Relaxed structures: SrHfO3

In SrHfO3, every O atom was replaced by S or Se. Each began in the structure of SrHfO3, and the atoms and the lattice relaxed within its symmetry.

SrHfO3 (Cmcm), relaxed in r2SCAN (VASP):
{"group": "Cmcm", "cell": {"a": 8.115, "b": 8.215, "c": 8.156}, "sites": [["Hf", "8d", 0.25, 0.25, 0], ["O", "8e", 0.2193, 0, 0], ["O", "8f", 0, 0.2786, 0.5429], ["O", "8g", 0.2062, 0.2534, 0.25], ["Sr", "4c", 0, 0.0062, 0.75], ["Sr", "4c", 0, 0.4914, 0.25]]}

SrHfS3 (Cmcm), unstable to distortion according to a learned potential, relaxed in PBEsol (VASP):
{"group": "Cmcm", "cell": {"a": 9.613, "b": 9.656, "c": 9.85}, "sites": [["Hf", "8d", 0.25, 0.25, 0], ["S", "8e", 0.1833, 0, 0], ["S", "8f", 0, 0.3126, 0.5408], ["S", "8g", 0.2127, 0.2544, 0.25], ["Sr", "4c", 0, 0.0507, 0.75], ["Sr", "4c", 0, 0.4699, 0.25]]}

SrHfSe3 (Cmcm), unstable to distortion according to a learned potential, relaxed in PBEsol (VASP):
{"group": "Cmcm", "cell": {"a": 10.045, "b": 10.081, "c": 10.318}, "sites": [["Hf", "8d", 0.25, 0.25, 0], ["Se", "8e", 0.1772, 0, 0], ["Se", "8f", 0, 0.319, 0.5404], ["Se", "8g", 0.2138, 0.2538, 0.25], ["Sr", "4c", 0, 0.068, 0.75], ["Sr", "4c", 0, 0.4653, 0.25]]}
